Relaxed structures: Mg3Ir2Cu

Films of Mg3Ir2Cu with (100) faces were cut to different thicknesses. Each has the bulk's composition, and bare surfaces. Indices refer to the conventional cell of the ordered crystal (Cmmm). On the cubic axes of the simpler crystal in which Cu and Ir aren't told apart, (100) is of the type {110}. The in-plane lattice was held at the bulk's, and all atoms relaxed.

Mg3Ir2Cu (Cmmm), relaxed in PBEsol (VASP):
{"group": "Cmmm", "cell": {"a": 4.283, "b": 12.886, "c": 3.196}, "sites": [["Cu", "2c", 0, 0.5, 0.5], ["Ir", "4j", 0, 0.1608, 0.5], ["Mg", "2a", 0, 0, 0], ["Mg", "4i", 0, 0.3287, 0]]}

The (100) surface of Mg3Ir2Cu (Cmmm), 4.3 Å film, relaxed in r2SCAN (VASP):
12
Lattice="3.1966 0 0 0 12.9164 0 0 0 15.1431" pbc="T T F"
Mg 3.194 2.75 6.038
Mg 3.194 10.166 6.038
Mg 3.194 6.458 6.334
Cu 1.596 0 6.438
Ir 1.596 4.531 7.221
Ir 1.596 8.386 7.221
Ir 1.596 1.928 7.922
Ir 1.596 10.989 7.922
Cu 1.596 6.458 8.705
Mg 3.194 0 8.809
Mg 3.194 3.708 9.105
Mg 3.194 9.209 9.105

The (100) surface of Mg3Ir2Cu (Cmmm), 4.3 Å film, relaxed in PBEsol (VASP):
12
Lattice="3.1964 0 0 0 12.8858 0 0 0 15.1431" pbc="T T F"
Mg 3.194 2.654 6.023
Mg 3.194 10.232 6.023
Mg 3.194 6.443 6.304
Cu 1.596 0 6.509
Ir 1.596 4.488 7.179
Ir 1.596 8.398 7.179
Ir 1.596 1.955 7.964
Ir 1.596 10.931 7.964
Cu 1.596 6.443 8.634
Mg 3.194 0 8.839
Mg 3.194 3.789 9.12
Mg 3.194 9.097 9.12

The (100) surface of Mg3Ir2Cu (Cmmm), 6.4 Å film, relaxed in r2SCAN (VASP):
18
Lattice="3.1966 0 0 0 12.9164 0 0 0 17.2862" pbc="T T F"
Mg 3.194 6.458 5.965
Mg 3.194 2.371 6.453
Mg 3.194 10.546 6.453
Cu 1.595 0 6.729
Ir 1.595 4.521 6.65
Ir 1.595 8.395 6.65
Mg 3.194 0 8.643
Ir 1.595 2.104 8.643
Mg 3.194 4.318 8.643
Cu 1.595 6.458 8.643
Mg 3.194 8.599 8.643
Ir 1.595 10.813 8.643
Cu 1.595 0 10.557
Ir 1.595 4.521 10.636
Ir 1.595 8.395 10.636
Mg 3.194 2.371 10.834
Mg 3.194 10.546 10.834
Mg 3.194 6.458 11.322

The (100) surface of Mg3Ir2Cu (Cmmm), 6.4 Å film, relaxed in PBEsol (VASP):
18
Lattice="3.1964 0 0 0 12.8858 0 0 0 17.2862" pbc="T T F"
Mg 3.193 6.443 5.988
Mg 3.193 2.343 6.44
Mg 3.193 10.543 6.44
Cu 1.595 0 6.738
Ir 1.595 4.489 6.654
Ir 1.595 8.397 6.654
Mg 3.193 0 8.643
Ir 1.595 2.102 8.643
Mg 3.193 4.313 8.643
Cu 1.595 6.443 8.643
Mg 3.193 8.573 8.643
Ir 1.595 10.784 8.643
Cu 1.595 0 10.549
Ir 1.595 4.489 10.633
Ir 1.595 8.397 10.633
Mg 3.193 2.343 10.846
Mg 3.193 10.543 10.846
Mg 3.193 6.443 11.298

The (100) surface of Mg3Ir2Cu (Cmmm), 8.6 Å film, relaxed in r2SCAN (VASP):
24
Lattice="3.1966 0 0 0 12.9164 0 0 0 19.4293" pbc="T T F"
Mg 3.193 6.458 5.891
Mg 3.193 2.475 6.331
Mg 3.193 10.442 6.331
Cu 1.594 0 6.756
Ir 1.594 4.582 6.753
Ir 1.594 8.334 6.753
Ir 1.594 2.1 8.425
Ir 1.594 10.816 8.425
Cu 1.594 6.458 8.521
Mg 3.193 0 8.719
Mg 3.193 4.268 8.791
Mg 3.193 8.649 8.791
Mg 3.193 2.19 10.638
Mg 3.193 10.726 10.638
Mg 3.193 6.458 10.71
Cu 1.594 0 10.909
Ir 1.594 4.358 11.004
Ir 1.594 8.558 11.004
Ir 1.594 1.876 12.676
Cu 1.594 6.458 12.673
Ir 1.594 11.04 12.676
Mg 3.193 3.984 13.098
Mg 3.193 8.933 13.098
Mg 3.193 0 13.538

The (100) surface of Mg3Ir2Cu (Cmmm), 8.6 Å film, relaxed in PBEsol (VASP):
24
Lattice="3.1964 0 0 0 12.8858 0 0 0 19.4293" pbc="T T F"
Mg 3.193 6.443 5.956
Mg 3.193 2.41 6.289
Mg 3.193 10.476 6.289
Cu 1.594 0 6.763
Ir 1.594 4.513 6.76
Ir 1.594 8.373 6.76
Ir 1.594 2.1 8.402
Ir 1.594 10.786 8.402
Cu 1.594 6.443 8.467
Mg 3.193 0 8.737
Mg 3.193 4.264 8.804
Mg 3.193 8.622 8.804
Mg 3.193 2.179 10.625
Mg 3.193 10.707 10.625
Mg 3.193 6.443 10.692
Cu 1.594 0 10.963
Ir 1.594 4.343 11.028
Ir 1.594 8.543 11.028
Ir 1.594 1.93 12.67
Cu 1.594 6.443 12.666
Ir 1.594 10.956 12.67
Mg 3.193 4.033 13.14
Mg 3.193 8.853 13.14
Mg 3.193 0 13.474
